Computed properties of InB2Sb3 (P3m1)

This crystal was derived from InGa2Sb3 (P3m1; itself made from GaSb by substitution) by replacing Ga by B.

Method
The geometry is from PBE (Quantum ESPRESSO, 50 Ry cutoff) under symmetry constraints. Values from the machine-learned potential PET-OMAD-S follow a separate relaxation.

Computing times, on virtual CPUs of a shared server
Method | k-points | One run
PBE (Quantum ESPRESSO) | 10×10×4 | 82 s on 8 CPUs
PET-OMAD-S | n/a | under 1 s on 1 CPU
One run is the wall time to compute the 6-atom cell from scratch, at fixed geometry with those k-points, plus any analysis of its bands, orbitals and charges, which differs between methods.

An atom moved by 1.2 Å as the cell relaxed, so its bonds may not be those that it was built with. The cell's proportions changed by 40% as it relaxed. A machine-learned potential finds that this structure, once disturbed, distorts and gains at least 40 meV per atom. The density of states is a broadened average over interpolated bands, and can be 20% or more from the value at the Fermi level itself.

Structure
The crystal is trigonal (P3m1). Its primitive cell in POSCAR format:
InB2Sb3
1.0
3.6203 0 0
-1.8102 3.1353 0
0 0 12.3845
B In Sb
2 1 3
Direct
0.6667 0.3333 0.3711
0.3333 0.6667 0.6207
0 0 0.943
0.6667 0.3333 0.1884
0.3333 0.6667 0.4373
0 0 0.6894

Properties
Method | Formation energy (eV/atom) | Volume per atom (Å³) | Bulk modulus (GPa) | Density of states at E_F (states/eV per atom)
PBE | 0.384 | 23.43 | n/a | 0.37
PET-OMAD-S | 0.384 | 22.24 | 59 | n/a

It has no band gap in PBE, and the states at the Fermi level are mainly Sb p and B p.

Stability
At 0 K, PET-OMAD-S finds it unstable, with imaginary vibration in a supercell of 24 atoms (down to 70i cm⁻¹). In PBE it is unstable against its elements.